Relaxed structures: MnFeSn

Biaxial strain was applied to MnFeSn in the (001) plane. Positive strain is tensile. Indices refer to the conventional cell of the ordered crystal (Pnma). The atoms and the rest of the lattice relaxed, so that the only stress is the imposed one.

MnFeSn (Pnma), -1.2% biaxial strain in the (001) plane, spin-polarized, relaxed in PBEsol:
{"group": "Pnma", "cell": {"a": 5.218, "b": 4.111, "c": 7.977}, "sites": [["Fe", "4c", 0.1261, 0.25, 0.461], ["Mn", "4c", 0.1522, 0.25, 0.7876], ["Sn", "4c", 0.1441, 0.25, 0.1243]]}

MnFeSn (Pnma), -2.4% biaxial strain in the (001) plane, spin-polarized, relaxed in PBEsol:
{"group": "Pnma", "cell": {"a": 5.155, "b": 4.061, "c": 8.055}, "sites": [["Fe", "4c", 0.126, 0.25, 0.4587], ["Mn", "4c", 0.1557, 0.25, 0.7872], ["Sn", "4c", 0.1423, 0.25, 0.123]]}

MnFeSn (Pnma), -3.6% biaxial strain in the (001) plane, spin-polarized, relaxed in PBEsol:
{"group": "Pnma", "cell": {"a": 5.092, "b": 4.011, "c": 8.153}, "sites": [["Fe", "4c", 0.1258, 0.25, 0.4569], ["Mn", "4c", 0.1598, 0.25, 0.7874], ["Sn", "4c", 0.1407, 0.25, 0.122]]}

MnFeSn (Pnma), -3.6% biaxial strain in the (001) plane, other dimensions held, spin-polarized, relaxed in PBEsol:
{"group": "Pnma", "cell": {"a": 5.092, "b": 4.011, "c": 7.915}, "sites": [["Fe", "4c", 0.1258, 0.25, 0.4572], ["Mn", "4c", 0.1545, 0.25, 0.7853], ["Sn", "4c", 0.141, 0.25, 0.1216]]}
